Relaxed structures from a DFT study of P on Sc's site in Sc2O3 (Ia-3)

They can include metastable forms and reference structures, such as a clean host or a free molecule. Learned potentials proposed many of the starting structures, and made any amorphous part.

A periodic cell (O96PSc63), relaxed in r2SCAN:
160
Lattice="-9.8336 -9.8336 0 -9.8336 0 -9.8336 0 -9.8336 -9.8336" pbc="T T T"
O -11.399 -11.217 -18.565
O -13.843 -13.384 -18.377
O -16.049 -15.702 -18.278
Sc -12.655 -14.764 -17.224
Sc -11.934 -9.803 -17.234
Sc -14.737 -12.286 -16.861
Sc -9.857 -7.372 -16.832
O -13.827 -16.156 -16.05
O -16.039 -13.812 -16.146
O -13.464 -10.763 -16.131
O -8.537 -8.887 -16.138
O -15.676 -18.278 -16.03
O -10.759 -11.217 -15.992
O -18.257 -16.022 -15.67
O -13.355 -13.465 -15.693
O -11.199 -8.538 -15.602
Sc -12.309 -16.87 -14.773
Sc -14.753 -14.756 -14.754
Sc -17.199 -12.65 -14.752
Sc -12.289 -11.931 -14.754
Sc -9.83 -9.835 -14.747
Sc -7.369 -7.729 -14.746
Sc -9.821 -4.921 -14.739
O -13.336 -18.398 -13.809
O -16.135 -16.046 -13.806
O -11.236 -13.469 -13.814
O -8.434 -11.139 -13.805
O -13.364 -8.544 -13.808
O -10.785 -16.144 -13.493
O -15.69 -13.364 -13.461
O -13.831 -11.226 -13.456
O -8.877 -8.442 -13.454
O -10.766 -6.298 -13.451
O -13.462 -15.701 -13.371
O -8.551 -13.837 -13.366
O -18.383 -13.789 -13.334
O -11.125 -10.786 -13.334
O -6.192 -8.903 -13.347
Sc -14.734 -17.221 -12.642
Sc -9.834 -12.304 -12.646
Sc -16.858 -14.763 -12.289
Sc -11.96 -14.746 -12.307
Sc -2.811 -9.883 -12.299
Sc -12.65 -9.842 -12.297
Sc -7.727 -9.847 -12.294
Sc -11.944 -4.919 -12.285
Sc -9.827 -17.126 -12.014
Sc -14.775 -12.294 -11.934
Sc -4.923 -12.312 -11.945
Sc -9.838 -7.393 -11.948
O -10.916 -18.865 -11.172
O -8.545 -15.717 -11.237
O -13.477 -13.816 -11.238
O -16.115 -10.785 -11.219
O -6.209 -10.791 -11.235
O -11.131 -8.906 -11.227
O -8.545 -5.883 -11.247
O -10.779 -13.381 -11.123
O -8.9 -11.245 -11.122
O -18.918 -10.963 -11.082
O -3.908 -8.468 -11.149
O -13.824 -8.447 -11.127
O -5.843 -6.327 -11.125
O -10.753 -3.507 -11.125
O -11.233 -16.079 -10.821
O -16.161 -13.461 -10.768
O -6.32 -13.478 -10.78
O -13.382 -11.128 -10.775
O -3.53 -11.14 -10.795
O -8.449 -8.562 -10.77
O -11.243 -6.217 -10.785
Sc -7.368 -16.848 -9.794
Sc -9.848 -14.773 -9.824
Sc -12.305 -12.654 -9.84
Sc -7.379 -11.954 -9.84
Sc -14.765 -9.836 -9.842
Sc -9.837 -9.848 -9.845
Sc -4.913 -9.843 -9.845
Sc -12.301 -7.736 -9.844
Sc -2.481 -7.699 -9.778
Sc -7.382 -7.035 -9.844
Sc -9.842 -4.938 -9.842
Sc -4.94 -4.914 -9.834
Sc -12.295 -2.809 -9.795
Sc -17.215 -11.936 -9.741
O -8.452 -13.479 -8.905
O -11.236 -11.139 -8.901
O -16.181 -8.563 -8.911
O -6.329 -8.557 -8.912
O -13.377 -6.228 -8.903
O -3.556 -6.204 -8.907
O -8.459 -3.676 -8.947
O -15.632 -11.24 -8.559
O -5.859 -11.235 -8.552
O -10.785 -8.457 -8.553
O -8.903 -6.337 -8.557
O -8.887 -16.153 -8.544
O -13.809 -13.373 -8.546
O -11.138 -4.055 -8.469
O -11.13 -13.833 -8.449
O -8.551 -10.789 -8.442
O -13.477 -8.912 -8.449
O -3.699 -8.916 -8.442
O -1.178 -8.19 -8.39
O -6.222 -5.862 -8.446
O -8.406 -1.166 -8.245
Sc -9.838 -12.307 -7.736
Sc -14.762 -7.397 -7.731
Sc -4.939 -7.386 -7.73
Sc -9.883 -2.435 -7.731
Sc -7.732 -14.755 -7.368
Sc -16.868 -9.865 -7.351
Sc -11.947 -9.847 -7.39
Sc -7.026 -9.845 -7.388
Sc -7.75 -4.915 -7.398
Sc -2.813 -4.942 -7.376
Sc -9.841 -7.384 -7.039
Sc -4.904 -2.467 -7.022
O -13.452 -10.778 -6.307
O -8.549 -8.906 -6.321
O -11.135 -5.876 -6.321
O -1.292 -5.821 -6.274
O -6.211 -3.985 -6.328
O -8.892 -13.352 -6.203
O -10.763 -11.232 -6.213
O -5.866 -8.444 -6.214
O -3.979 -6.324 -6.21
O -8.912 -3.548 -6.213
O -6.316 -11.124 -5.852
O -11.23 -8.558 -5.864
O -8.45 -6.215 -5.869
O -3.516 -3.637 -5.856
O -6.283 -1.303 -5.836
Sc -7.37 -7.714 -4.95
Sc -12.291 -11.943 -4.934
Sc -14.748 -9.833 -4.918
Sc -9.838 -9.83 -4.94
Sc -4.899 -9.835 -4.936
Sc -2.446 -7.024 -4.908
Sc -9.846 -4.907 -4.947
Sc -4.918 -4.922 -4.93
Sc -7.389 -2.817 -4.938
O -8.433 -11.126 -3.951
O -6.308 -6.209 -3.989
O -1.386 -3.612 -3.971
O -8.883 -8.428 -3.645
O -5.86 -3.532 -3.642
O -3.966 -1.401 -3.627
O -11.12 -10.765 -3.539
O -6.196 -8.886 -3.542
O -3.628 -5.85 -3.526
Sc -9.878 -12.296 -2.821
Sc -4.903 -7.367 -2.815
Sc -7.677 -9.827 -2.557
Sc -7.021 -4.92 -2.475
O -3.636 -3.994 -1.398
O -5.874 -6.33 -1.29
O -8.515 -8.588 -0.962
P -9.69 -9.666 -0.381
Sc -4.916 -4.927 -0.012

A periodic cell (O96PSc63, charge +1, atomic moments summing to 0.8 μB), relaxed in r2SCAN:
160
Lattice="-9.8336 -9.8336 0 -9.8336 0 -9.8336 0 -9.8336 -9.8336" pbc="T T T"
O -11.234 -11.116 -18.751
O -13.823 -13.358 -18.382
O -16.05 -15.695 -18.272
Sc -11.902 -9.829 -17.256
Sc -12.645 -14.744 -17.22
Sc -14.745 -12.287 -16.859
Sc -9.842 -7.386 -16.857
O -13.458 -10.766 -16.154
O -16.044 -13.807 -16.14
O -8.542 -8.893 -16.137
O -15.685 -18.272 -16.039
O -13.819 -16.146 -16.047
O -10.769 -11.223 -16.048
O -18.267 -16.03 -15.679
O -13.359 -13.463 -15.692
O -11.218 -8.545 -15.675
Sc -12.309 -16.86 -14.77
Sc -14.755 -14.752 -14.753
Sc -9.844 -14.728 -14.779
Sc -12.292 -11.933 -14.766
Sc -14.729 -9.835 -14.771
Sc -9.836 -9.838 -14.755
Sc -4.928 -9.83 -14.759
Sc -17.204 -12.65 -14.746
Sc -7.376 -7.727 -14.744
Sc -9.829 -4.93 -14.749
O -13.344 -18.394 -13.81
O -16.139 -16.045 -13.803
O -11.238 -13.465 -13.815
O -8.445 -11.134 -13.808
O -13.36 -8.545 -13.81
O -10.777 -16.145 -13.476
O -15.697 -13.363 -13.459
O -13.828 -11.229 -13.464
O -8.893 -8.446 -13.459
O -10.772 -6.307 -13.458
O -13.462 -15.699 -13.368
O -8.555 -13.833 -13.355
O -11.128 -10.78 -13.357
O -18.391 -13.799 -13.337
O -6.199 -8.9 -13.35
Sc -14.739 -17.217 -12.637
Sc -9.839 -12.298 -12.645
Sc -16.861 -14.764 -12.286
Sc -11.963 -14.741 -12.306
Sc -2.846 -9.897 -12.309
Sc -12.648 -9.842 -12.299
Sc -7.731 -9.842 -12.293
Sc -11.947 -4.93 -12.285
Sc -9.845 -17.125 -11.983
Sc -14.77 -12.299 -11.94
Sc -4.934 -12.309 -11.935
Sc -9.836 -7.387 -11.943
O -8.545 -15.758 -11.235
O -13.476 -13.814 -11.234
O -16.129 -10.785 -11.209
O -6.211 -10.778 -11.224
O -11.131 -8.903 -11.226
O -8.547 -5.869 -11.229
O -10.966 -18.943 -11.095
O -10.779 -13.382 -11.122
O -8.905 -11.237 -11.12
O -3.894 -8.458 -11.136
O -13.82 -8.447 -11.124
O -5.845 -6.326 -11.117
O -10.752 -3.518 -11.129
O -19 -10.971 -11.034
O -11.237 -16.094 -10.81
O -16.157 -13.461 -10.767
O -6.322 -13.475 -10.772
O -13.388 -11.127 -10.777
O -3.544 -11.137 -10.782
O -8.447 -8.556 -10.769
O -11.235 -6.21 -10.774
Sc -7.363 -16.842 -9.768
Sc -9.85 -14.758 -9.821
Sc -12.306 -12.649 -9.835
Sc -17.191 -11.929 -9.75
Sc -7.383 -11.943 -9.834
Sc -14.75 -9.831 -9.836
Sc -9.839 -9.839 -9.837
Sc -4.919 -9.838 -9.831
Sc -12.295 -7.731 -9.838
Sc -2.478 -7.713 -9.761
Sc -7.382 -7.032 -9.835
Sc -14.743 -4.917 -9.838
Sc -9.839 -4.929 -9.829
Sc -4.933 -4.916 -9.83
Sc -12.282 -2.797 -9.822
O -8.457 -13.47 -8.904
O -11.24 -11.132 -8.894
O -16.161 -8.55 -8.914
O -6.318 -8.55 -8.898
O -13.365 -6.213 -8.899
O -3.533 -6.205 -8.892
O -8.446 -3.639 -8.923
O -8.891 -16.132 -8.54
O -13.814 -13.364 -8.543
O -15.661 -11.236 -8.549
O -5.861 -11.225 -8.544
O -10.781 -8.446 -8.543
O -1.003 -8.347 -8.519
O -8.901 -6.318 -8.546
O -11.128 -3.983 -8.454
O -11.13 -13.827 -8.449
O -8.553 -10.779 -8.436
O -13.474 -8.905 -8.444
O -3.655 -8.902 -8.432
O -6.214 -5.857 -8.44
O -8.479 -1.002 -8.405
Sc -9.837 -2.413 -7.765
Sc -9.841 -12.298 -7.731
Sc -14.748 -7.381 -7.724
Sc -4.933 -7.377 -7.72
Sc -7.735 -14.742 -7.362
Sc -16.876 -9.842 -7.368
Sc -11.944 -9.838 -7.383
Sc -7.031 -9.839 -7.377
Sc -7.739 -4.912 -7.383
Sc -2.813 -4.925 -7.367
Sc -9.838 -7.375 -7.028
Sc -4.916 -2.466 -7.017
O -13.459 -10.775 -6.309
O -8.55 -8.9 -6.29
O -11.129 -5.863 -6.32
O -1.288 -5.843 -6.301
O -6.209 -3.983 -6.315
O -8.899 -13.349 -6.199
O -10.764 -11.224 -6.2
O -5.867 -8.436 -6.202
O -3.98 -6.314 -6.204
O -8.902 -3.523 -6.218
O -8.446 -6.207 -5.856
O -3.523 -3.631 -5.852
O -6.307 -1.294 -5.852
O -6.321 -11.118 -5.843
O -11.224 -8.551 -5.85
Sc -12.304 -11.94 -4.936
Sc -9.845 -9.829 -4.928
Sc -7.37 -7.711 -4.931
Sc -2.451 -7.03 -4.921
Sc -4.92 -4.92 -4.92
Sc -7.387 -2.813 -4.926
O -6.307 -6.21 -3.975
O -1.395 -3.615 -3.974
O -8.435 -11.127 -3.903
O -8.883 -8.437 -3.582
O -5.865 -3.533 -3.629
O -3.983 -1.401 -3.626
O -11.134 -10.76 -3.531
O -6.205 -8.894 -3.523
O -3.628 -5.855 -3.522
Sc -9.899 -12.32 -2.831
Sc -4.902 -7.366 -2.808
Sc -7.686 -9.825 -2.534
Sc -7.024 -4.923 -2.467
O -3.63 -3.987 -1.396
O -5.874 -6.329 -1.279
O -8.625 -8.647 -0.786
P -9.777 -9.732 -0.364

A periodic cell (O48PSc31, charge +2), relaxed in HSE06:
80
Lattice="0 0 -9.8336 0 9.8336 0 9.8336 0 0" pbc="T T T"
Sc 7.384 2.06 -9.817
Sc 2.457 2.804 -9.775
O 8.685 8.677 -9.172
O 3.57 1.305 -8.906
O 6.332 3.616 -8.897
O 1.384 6.275 -8.901
O 9.169 1.147 -8.68
O 1.155 9.169 -8.689
O 5.862 6.332 -8.564
O 6.274 0.934 -8.452
O 0.929 3.571 -8.531
O 8.541 5.951 -8.458
O 3.88 8.455 -8.546
O 3.617 3.973 -8.441
Sc 0.017 7.384 -7.776
Sc 4.945 2.477 -7.722
Sc 2.803 0.061 -7.378
Sc 2.113 4.946 -7.358
Sc 7.03 4.938 -7.378
Sc 7.772 9.815 -7.388
Sc 0.06 2.458 -7.032
Sc 4.894 7.376 -7.034
O 1.304 0.93 -6.265
O 8.56 3.97 -6.334
O 3.619 5.87 -6.296
O 8.898 8.449 -6.278
O 6.216 8.895 -6.336
O 3.972 1.394 -6.217
O 5.869 3.54 -6.215
O 0.937 6.333 -6.219
O 8.454 1.29 -5.954
O 1.394 3.618 -5.862
O 6.293 6.213 -5.872
O 3.5 8.562 -5.866
Sc 4.916 0 -4.919
Sc 9.832 0 -4.919
Sc 2.476 2.114 -4.89
Sc 7.374 2.801 -4.941
Sc 4.915 4.917 -4.92
Sc 9.833 4.916 -4.919
Sc 2.457 7.031 -4.898
Sc 7.355 7.72 -4.949
O 6.331 1.271 -3.972
O 3.539 3.62 -3.966
O 8.438 6.215 -3.977
O 1.377 8.542 -3.884
O 0.933 1.385 -3.56
O 8.893 3.5 -3.619
O 3.963 6.293 -3.623
O 5.859 8.439 -3.621
O 8.527 8.903 -3.574
O 3.615 0.938 -3.503
O 6.212 3.963 -3.542
O 1.27 5.864 -3.504
Sc 4.937 2.457 -2.805
Sc 9.771 7.376 -2.806
Sc 2.059 0.019 -2.451
Sc 2.8 4.895 -2.46
Sc 7.719 4.887 -2.48
Sc 7.028 9.772 -2.46
Sc 9.814 2.448 -2.062
Sc 4.886 7.356 -2.116
O 1.289 3.882 -1.381
O 6.214 5.859 -1.397
O 3.556 8.899 -1.387
O 5.951 1.379 -1.293
O 3.969 3.501 -1.274
O 8.902 6.262 -1.308
O 0.663 8.685 -1.158
O 8.677 0.664 -1.15
O 8.447 3.558 -0.937
O 3.499 6.217 -0.942
O 6.261 8.528 -0.932
O 1.147 1.155 -0.666
Sc 7.375 7.029 -0.064
Sc 4.916 -0.001 -0.003
P 9.832 0 -0.002
Sc 4.915 4.917 -0.002
Sc 9.832 4.917 -0.002
Sc 2.447 7.773 -0.022

A periodic cell (O48PSc31, charge +1, net moment 1 μB), relaxed in HSE06:
80
Lattice="0 0 -9.8336 0 9.8336 0 9.8336 0 0" pbc="T T T"
Sc 7.364 2.13 -9.77
Sc 2.488 2.835 -9.775
Sc 9.827 4.907 -9.824
Sc 7.384 7.037 -9.828
Sc 2.5 7.739 -9.744
O 3.518 1.293 -8.924
O 6.301 3.625 -8.898
O 1.381 6.195 -8.94
O 8.411 8.524 -8.887
O 4.023 8.449 -8.554
O 6.179 0.935 -8.454
O 8.805 1.506 -8.506
O 0.959 3.542 -8.546
O 3.621 3.973 -8.456
O 8.544 5.832 -8.483
O 5.862 6.297 -8.549
O 1.383 8.808 -8.395
Sc 0.005 7.425 -7.778
Sc 4.917 2.456 -7.724
Sc 7.772 0.01 -7.439
Sc 2.099 4.937 -7.377
Sc 7.034 4.92 -7.385
Sc 2.799 9.827 -7.377
Sc 9.829 2.457 -7.035
Sc 4.94 7.378 -7.027
O 1.302 0.947 -6.286
O 8.548 3.986 -6.307
O 3.632 5.863 -6.313
O 6.226 8.9 -6.318
O 3.979 1.402 -6.213
O 5.863 3.53 -6.221
O 0.948 6.314 -6.223
O 8.92 8.464 -6.217
O 1.403 3.641 -5.86
O 6.316 6.213 -5.866
O 3.538 8.546 -5.854
O 8.475 1.295 -5.836
Sc 4.94 0.01 -4.959
Sc 0.013 4.931 -4.955
Sc 7.378 7.746 -4.961
Sc 9.828 0.012 -4.941
Sc 2.474 2.13 -4.937
Sc 7.379 2.808 -4.946
Sc 4.924 4.917 -4.931
Sc 2.468 7.018 -4.932
O 6.32 1.283 -3.983
O 3.552 3.621 -3.974
O 8.45 6.225 -3.986
O 1.403 8.531 -3.907
O 0.974 1.396 -3.581
O 8.902 3.541 -3.645
O 3.973 6.295 -3.631
O 5.849 8.448 -3.634
O 3.645 0.941 -3.533
O 6.223 3.973 -3.545
O 1.285 5.858 -3.521
O 8.533 8.898 -3.547
Sc 9.77 7.34 -2.851
Sc 4.955 2.465 -2.813
Sc 2.163 0.001 -2.559
Sc 2.824 4.907 -2.471
Sc 7.715 4.921 -2.472
Sc 6.985 9.766 -2.498
Sc 0.008 2.558 -2.168
Sc 4.896 7.355 -2.105
O 1.31 3.902 -1.41
O 6.208 5.852 -1.404
O 3.535 8.876 -1.375
O 8.704 0.734 -1.28
O 5.949 1.371 -1.318
O 3.985 3.506 -1.287
O 8.918 6.293 -1.311
O 0.67 8.698 -1.223
O 8.445 3.573 -0.993
O 6.264 8.53 -0.969
O 3.527 6.201 -0.943
O 1.218 1.195 -0.805
P 0.071 0.113 -0.413
Sc 4.931 0.01 -0.01
Sc 4.927 4.923 -0.011

A periodic cell (O48PSc31), relaxed in HSE06:
80
Lattice="0 0 -9.8336 0 9.8336 0 9.8336 0 0" pbc="T T T"
Sc 7.357 2.146 -9.781
Sc 2.477 2.83 -9.802
Sc 7.372 7.021 -9.803
Sc 2.479 7.729 -9.736
O 1.374 6.156 -8.957
O 3.491 1.281 -8.93
O 6.271 3.623 -8.911
O 8.259 8.424 -8.724
O 0.955 3.512 -8.557
O 4.054 8.44 -8.564
O 6.133 0.924 -8.46
O 3.612 3.969 -8.459
O 8.533 5.768 -8.486
O 5.843 6.272 -8.543
O 8.638 1.648 -8.391
O 1.456 8.65 -8.25
Sc 4.902 2.447 -7.737
Sc 9.8 7.405 -7.749
Sc 7.739 0.027 -7.423
Sc 2.091 4.926 -7.391
Sc 7.022 4.898 -7.39
Sc 2.809 9.803 -7.37
Sc 9.808 2.466 -7.02
Sc 4.954 7.38 -7.026
O 1.304 0.95 -6.315
O 8.537 4.002 -6.282
O 3.632 5.859 -6.327
O 6.224 8.909 -6.295
O 3.989 1.395 -6.215
O 5.857 3.52 -6.224
O 0.939 6.296 -6.22
O 8.925 8.46 -6.173
O 1.403 3.648 -5.859
O 6.322 6.211 -5.864
O 8.481 1.299 -5.779
O 3.561 8.537 -5.842
Sc 2.477 2.132 -4.959
Sc 0.007 0.013 -4.944
Sc 4.949 0.011 -4.947
Sc 7.384 2.814 -4.935
Sc 0.008 4.936 -4.948
Sc 4.924 4.92 -4.939
Sc 2.467 7.015 -4.947
Sc 7.388 7.747 -4.948
O 6.326 1.289 -3.975
O 3.55 3.63 -3.985
O 8.452 6.228 -3.977
O 1.412 8.531 -3.947
O 0.986 1.412 -3.641
O 8.902 3.553 -3.648
O 3.98 6.301 -3.641
O 5.862 8.453 -3.626
O 3.658 0.953 -3.544
O 6.218 3.982 -3.547
O 1.291 5.868 -3.523
O 8.544 8.895 -3.531
Sc 4.954 2.466 -2.821
Sc 9.79 7.366 -2.84
Sc 2.171 0.004 -2.574
Sc 2.823 4.916 -2.474
Sc 7.715 4.931 -2.471
Sc 7.014 9.783 -2.481
Sc 0.022 2.546 -2.194
Sc 4.902 7.363 -2.109
O 8.762 0.811 -1.358
O 1.306 3.931 -1.421
O 6.196 5.846 -1.406
O 3.559 8.874 -1.391
O 5.936 1.37 -1.324
O 3.982 3.508 -1.298
O 8.915 6.31 -1.307
O 0.761 8.709 -1.271
O 1.328 1.246 -0.982
O 8.441 3.587 -1.008
O 6.282 8.531 -0.972
O 3.52 6.202 -0.946
P 0.157 0.173 -0.412
Sc 4.926 0 -0.015
Sc 4.913 4.92 -0.011
Sc 9.823 4.895 0.001

A periodic cell (O48PSc31, charge +2), relaxed in DD-RSH-CAM:
80
Lattice="0 0 -9.8336 0 9.8336 0 9.8336 0 0" pbc="T T T"
Sc 7.385 2.058 -9.822
Sc 2.458 2.806 -9.771
O 8.695 8.681 -9.175
O 3.578 1.309 -8.902
O 6.327 3.611 -8.897
O 1.377 6.282 -8.898
O 9.173 1.137 -8.683
O 1.151 9.173 -8.699
O 5.864 6.326 -8.562
O 6.28 0.937 -8.458
O 0.934 3.579 -8.527
O 8.537 5.955 -8.466
O 3.877 8.464 -8.542
O 3.616 3.972 -8.444
Sc 0.012 7.384 -7.778
Sc 4.948 2.479 -7.719
Sc 2.805 0.065 -7.377
Sc 2.115 4.948 -7.357
Sc 7.031 4.937 -7.38
Sc 7.773 9.82 -7.388
Sc 0.064 2.459 -7.031
Sc 4.895 7.377 -7.035
O 1.308 0.935 -6.257
O 8.558 3.969 -6.328
O 3.617 5.874 -6.291
O 8.895 8.455 -6.285
O 6.22 8.894 -6.332
O 3.971 1.391 -6.219
O 5.872 3.546 -6.218
O 0.938 6.329 -6.224
O 8.463 1.294 -5.958
O 1.391 3.617 -5.863
O 6.287 6.215 -5.877
O 3.507 8.56 -5.867
Sc 7.353 7.718 -4.951
Sc 4.916 0 -4.919
Sc 9.833 0 -4.919
Sc 2.478 2.116 -4.887
Sc 7.375 2.8 -4.941
Sc -0.001 4.916 -4.919
Sc 4.915 4.917 -4.92
Sc 2.456 7.032 -4.898
O 6.325 1.273 -3.971
O 3.545 3.618 -3.962
O 8.441 6.216 -3.976
O 1.368 8.538 -3.881
O 0.936 1.379 -3.554
O 8.893 3.504 -3.615
O 3.959 6.287 -3.62
O 5.86 8.442 -3.62
O 8.523 8.898 -3.581
O 3.611 0.939 -3.507
O 6.214 3.959 -3.548
O 1.272 5.865 -3.511
Sc 4.936 2.456 -2.804
Sc 9.766 7.375 -2.807
Sc 2.057 0.014 -2.451
Sc 2.798 4.896 -2.459
Sc 7.716 4.885 -2.482
Sc 7.027 9.767 -2.461
Sc 9.819 2.448 -2.06
Sc 4.884 7.355 -2.118
O 1.293 3.878 -1.372
O 6.215 5.86 -1.394
O 3.55 8.896 -1.381
O 5.954 1.37 -1.297
O 3.968 3.508 -1.276
O 8.897 6.254 -1.312
O 0.66 8.696 -1.155
O 8.68 0.66 -1.139
O 8.454 3.551 -0.94
O 3.504 6.221 -0.942
O 6.254 8.524 -0.937
O 1.136 1.152 -0.662
Sc 7.373 7.027 -0.068
Sc 4.916 -0.001 -0.003
P 9.832 -0.001 -0.002
Sc 4.915 4.917 -0.002
Sc 9.832 4.917 -0.002
Sc 2.447 7.774 -0.017

A periodic cell (O48PSc31, charge +1, net moment 1 μB), relaxed in DD-RSH-CAM:
80
Lattice="0 0 -9.8336 0 9.8336 0 9.8336 0 0" pbc="T T T"
Sc 7.356 2.143 -9.758
Sc 2.49 2.846 -9.766
Sc 9.825 4.907 -9.819
Sc 7.378 7.03 -9.815
Sc 2.522 7.725 -9.713
O 3.51 1.293 -8.927
O 6.29 3.623 -8.895
O 1.374 6.187 -8.942
O 8.368 8.49 -8.839
O 6.168 0.936 -8.457
O 8.758 1.543 -8.472
O 0.959 3.54 -8.543
O 3.616 3.971 -8.459
O 8.537 5.813 -8.492
O 5.857 6.285 -8.541
O 4.042 8.45 -8.546
O 1.412 8.757 -8.354
Sc 9.828 7.426 -7.771
Sc 4.911 2.455 -7.727
Sc 7.771 0.011 -7.438
Sc 2.094 4.933 -7.377
Sc 7.03 4.917 -7.385
Sc 2.8 9.82 -7.37
Sc 9.821 2.459 -7.03
Sc 4.952 7.378 -7.017
O 1.307 0.95 -6.281
O 8.541 3.985 -6.3
O 3.629 5.863 -6.31
O 6.234 8.902 -6.305
O 3.98 1.396 -6.219
O 5.863 3.532 -6.225
O 0.95 6.306 -6.227
O 8.923 8.471 -6.202
O 1.396 3.639 -5.857
O 6.314 6.214 -5.865
O 3.549 8.541 -5.851
O 8.484 1.301 -5.815
Sc 4.943 0.01 -4.961
Sc 0.008 4.937 -4.963
Sc 7.381 7.747 -4.961
Sc 9.83 0.011 -4.944
Sc 2.48 2.132 -4.946
Sc 7.379 2.814 -4.945
Sc 4.925 4.917 -4.933
Sc 2.47 7.013 -4.939
O 6.315 1.29 -3.981
O 3.56 3.617 -3.971
O 8.454 6.23 -3.983
O 1.404 8.523 -3.91
O 0.986 1.393 -3.579
O 8.902 3.559 -3.647
O 6.226 3.972 -3.551
O 3.971 6.287 -3.627
O 5.848 8.454 -3.63
O 3.654 0.947 -3.544
O 1.29 5.857 -3.53
O 8.527 8.899 -3.544
Sc 9.768 7.336 -2.865
Sc 4.962 2.471 -2.814
Sc 2.192 9.825 -2.591
Sc 2.831 4.909 -2.472
Sc 7.708 4.925 -2.473
Sc 6.971 9.762 -2.503
Sc 0.016 2.586 -2.194
Sc 4.896 7.35 -2.105
O 1.316 3.903 -1.408
O 6.208 5.851 -1.397
O 3.522 8.87 -1.363
O 8.718 0.747 -1.292
O 5.952 1.363 -1.319
O 3.982 3.509 -1.29
O 8.919 6.293 -1.319
O 0.659 8.732 -1.25
O 8.453 3.568 -1.005
O 6.256 8.524 -0.975
O 3.537 6.203 -0.94
O 1.212 1.2 -0.839
P 0.089 0.142 -0.501
Sc 4.935 0.006 -0.001
Sc 4.927 4.921 -0.009

A periodic cell (O48PSc31), relaxed in DD-RSH-CAM:
80
Lattice="0 0 -9.8336 0 9.8336 0 9.8336 0 0" pbc="T T T"
Sc 7.353 2.154 -9.777
Sc 2.475 2.823 -9.805
Sc 7.365 7.019 -9.798
Sc 2.486 7.722 -9.723
O 1.362 6.154 -8.962
O 3.49 1.279 -8.928
O 6.258 3.619 -8.911
O 8.237 8.405 -8.691
O 0.96 3.512 -8.556
O 4.056 8.448 -8.563
O 6.13 0.923 -8.467
O 3.606 3.961 -8.47
O 8.529 5.762 -8.498
O 5.843 6.261 -8.537
O 8.613 1.662 -8.371
O 1.468 8.625 -8.231
Sc 4.899 2.441 -7.737
Sc 9.796 7.403 -7.737
Sc 7.734 0.029 -7.417
Sc 2.09 4.928 -7.397
Sc 7.026 4.891 -7.393
Sc 2.805 9.8 -7.363
Sc 9.805 2.468 -7.02
Sc 4.955 7.383 -7.028
O 1.308 0.956 -6.31
O 8.537 4.002 -6.272
O 3.628 5.863 -6.321
O 6.229 8.908 -6.285
O 3.985 1.39 -6.216
O 5.855 3.526 -6.228
O 0.939 6.284 -6.224
O 8.923 8.467 -6.169
O 1.4 3.647 -5.865
O 6.317 6.214 -5.871
O 8.491 1.305 -5.772
O 3.572 8.536 -5.842
Sc 2.475 2.134 -4.957
Sc 2.463 7.02 -4.952
Sc 0.01 0.013 -4.947
Sc 4.95 0.011 -4.944
Sc 7.383 2.816 -4.938
Sc 0.011 4.937 -4.944
Sc 4.926 4.922 -4.937
Sc 7.389 7.747 -4.946
O 6.321 1.295 -3.973
O 3.559 3.627 -3.982
O 8.461 6.235 -3.974
O 1.408 8.53 -3.944
O 3.66 0.958 -3.55
O 0.992 1.405 -3.642
O 8.897 3.562 -3.647
O 6.225 3.98 -3.55
O 3.974 6.298 -3.637
O 5.865 8.46 -3.62
O 1.298 5.873 -3.529
O 8.542 8.891 -3.537
Sc 4.957 2.467 -2.818
Sc 9.789 7.366 -2.842
Sc 2.182 0.002 -2.579
Sc 2.824 4.914 -2.475
Sc 7.719 4.936 -2.468
Sc 7.016 9.782 -2.486
Sc 0.027 2.552 -2.204
Sc 4.904 7.363 -2.106
O 8.784 0.816 -1.365
O 1.312 3.928 -1.417
O 6.199 5.847 -1.401
O 3.551 8.865 -1.381
O 5.947 1.364 -1.33
O 3.98 3.513 -1.3
O 8.917 6.311 -1.307
O 0.75 8.74 -1.29
O 1.32 1.244 -0.999
O 8.445 3.581 -1.016
O 6.28 8.53 -0.977
O 3.525 6.207 -0.948
P 0.166 0.186 -0.446
Sc 4.927 0 -0.018
Sc 4.911 4.921 -0.013
Sc 9.821 4.888 -0.002
